Relaxed structures: Ta2MoSe4Te2

Biaxial strain was applied to Ta2MoSe4Te2 in the (0001) plane. Positive strain is tensile. Indices refer to the conventional cell of the ordered crystal (P3m1). The atoms and the rest of the lattice relaxed, so that the only stress is the imposed one.

Ta2MoSe4Te2 (P3m1), +1.5% biaxial strain in the (0001) plane, relaxed in r2SCAN+rVV10:
{"group": "P3m1", "cell": {"a": 3.526, "c": 20.624}, "sites": [["Mo", "1a", 0, 0, 0.6439], ["Se", "1a", 0, 0, 0.2362], ["Se", "1a", 0, 0, 0.3951], ["Se", "1b", "1/3", "2/3", 0.0814], ["Se", "1b", "1/3", "2/3", 0.9225], ["Ta", "1a", 0, 0, 0.002], ["Ta", "1b", "1/3", "2/3", 0.3156], ["Te", "1b", "1/3", "2/3", 0.5565], ["Te", "1b", "1/3", "2/3", 0.7312]]}

Ta2MoSe4Te2 (P3m1), +1.5% biaxial strain in the (0001) plane, relaxed in rVV10:
{"group": "P3m1", "cell": {"a": 3.575, "c": 20.564}, "sites": [["Mo", "1a", 0, 0, 0.6453], ["Se", "1a", 0, 0, 0.2344], ["Se", "1a", 0, 0, 0.3966], ["Se", "1b", "1/3", "2/3", 0.082], ["Se", "1b", "1/3", "2/3", 0.9196], ["Ta", "1a", 0, 0, 0.0008], ["Ta", "1b", "1/3", "2/3", 0.3154], ["Te", "1b", "1/3", "2/3", 0.556], ["Te", "1b", "1/3", "2/3", 0.7345]]}

Ta2MoSe4Te2 (P3m1), +3% biaxial strain in the (0001) plane, relaxed in r2SCAN+rVV10:
{"group": "P3m1", "cell": {"a": 3.578, "c": 20.496}, "sites": [["Mo", "1a", 0, 0, 0.6436], ["Se", "1a", 0, 0, 0.2367], ["Se", "1a", 0, 0, 0.395], ["Se", "1b", "1/3", "2/3", 0.0813], ["Se", "1b", "1/3", "2/3", 0.9229], ["Ta", "1a", 0, 0, 0.0021], ["Ta", "1b", "1/3", "2/3", 0.3157], ["Te", "1b", "1/3", "2/3", 0.5567], ["Te", "1b", "1/3", "2/3", 0.7305]]}

Ta2MoSe4Te2 (P3m1), +3% biaxial strain in the (0001) plane, relaxed in rVV10:
{"group": "P3m1", "cell": {"a": 3.628, "c": 20.378}, "sites": [["Mo", "1a", 0, 0, 0.6449], ["Se", "1a", 0, 0, 0.2347], ["Se", "1a", 0, 0, 0.3968], ["Se", "1b", "1/3", "2/3", 0.082], ["Se", "1b", "1/3", "2/3", 0.9199], ["Ta", "1a", 0, 0, 0.0009], ["Ta", "1b", "1/3", "2/3", 0.3155], ["Te", "1b", "1/3", "2/3", 0.5559], ["Te", "1b", "1/3", "2/3", 0.7339]]}

Ta2MoSe4Te2 (P3m1), +4.5% biaxial strain in the (0001) plane, relaxed in r2SCAN+rVV10:
{"group": "P3m1", "cell": {"a": 3.631, "c": 20.336}, "sites": [["Mo", "1a", 0, 0, 0.643], ["Se", "1a", 0, 0, 0.2372], ["Se", "1a", 0, 0, 0.3952], ["Se", "1b", "1/3", "2/3", 0.0814], ["Se", "1b", "1/3", "2/3", 0.9232], ["Ta", "1a", 0, 0, 0.0023], ["Ta", "1b", "1/3", "2/3", 0.3159], ["Te", "1b", "1/3", "2/3", 0.5565], ["Te", "1b", "1/3", "2/3", 0.7297]]}

Ta2MoSe4Te2 (P3m1), +4.5% biaxial strain in the (0001) plane, relaxed in rVV10:
{"group": "P3m1", "cell": {"a": 3.681, "c": 20.181}, "sites": [["Mo", "1a", 0, 0, 0.6445], ["Se", "1a", 0, 0, 0.235], ["Se", "1a", 0, 0, 0.3969], ["Se", "1b", "1/3", "2/3", 0.0822], ["Se", "1b", "1/3", "2/3", 0.9201], ["Ta", "1a", 0, 0, 0.001], ["Ta", "1b", "1/3", "2/3", 0.3155], ["Te", "1b", "1/3", "2/3", 0.5558], ["Te", "1b", "1/3", "2/3", 0.7334]]}

Ta2MoSe4Te2 (P3m1), +4.5% biaxial strain in the (0001) plane, other dimensions held, relaxed in r2SCAN+rVV10:
{"group": "P3m1", "cell": {"a": 3.631, "c": 20.716}, "sites": [["Mo", "1a", 0, 0, 0.6423], ["Se", "1a", 0, 0, 0.2385], ["Se", "1a", 0, 0, 0.3939], ["Se", "1b", "1/3", "2/3", 0.0808], ["Se", "1b", "1/3", "2/3", 0.9253], ["Ta", "1a", 0, 0, 0.0031], ["Ta", "1b", "1/3", "2/3", 0.316], ["Te", "1b", "1/3", "2/3", 0.5571], ["Te", "1b", "1/3", "2/3", 0.7275]]}

Ta2MoSe4Te2 (P3m1), +4.5% biaxial strain in the (0001) plane, other dimensions held, relaxed in rVV10:
{"group": "P3m1", "cell": {"a": 3.681, "c": 20.694}, "sites": [["Mo", "1a", 0, 0, 0.6438], ["Se", "1a", 0, 0, 0.2369], ["Se", "1a", 0, 0, 0.3953], ["Se", "1b", "1/3", "2/3", 0.0809], ["Se", "1b", "1/3", "2/3", 0.9223], ["Ta", "1a", 0, 0, 0.0016], ["Ta", "1b", "1/3", "2/3", 0.3158], ["Te", "1b", "1/3", "2/3", 0.557], ["Te", "1b", "1/3", "2/3", 0.7308]]}
